Relaxed structures: Zn3Al2Si3N8

In Zn3Al2Si3N8, a fraction x of the Zn atoms was replaced by Mg. Every composition used one cell of 16 atoms with 3 of these sites, and the atoms and the lattice relaxed.

Zn3Al2Si3N8 (Pm), relaxed in PBEsol (VASP):
{"group": "Pm", "cell": {"a": 5.438, "b": 3.046, "c": 10.005, "beta": 92.38}, "sites": [["Al", "1a", 0.9959, 0, 0.0045], ["Al", "1b", 0.5062, 0.5, 0.9987], ["N", "1a", 0.0354, 0, 0.289], ["N", "1a", 0.6372, 0, 0.5692], ["N", "1a", 0.6683, 0, 0.0527], ["N", "1a", 0.9685, 0, 0.8172], ["N", "1b", 0.1828, 0.5, 0.0686], ["N", "1b", 0.1854, 0.5, 0.5541], ["N", "1b", 0.479, 0.5, 0.3285], ["N", "1b", 0.5252, 0.5, 0.8056], ["Si", "1a", 0.671, 0, 0.7538], ["Si", "1b", 0.1827, 0.5, 0.2486], ["Si", "1b", 0.476, 0.5, 0.5041], ["Zn", "1a", 0.6697, 0, 0.25], ["Zn", "1a", 0.9935, 0, 0.4932], ["Zn", "1b", 0.1566, 0.5, 0.7458]]}
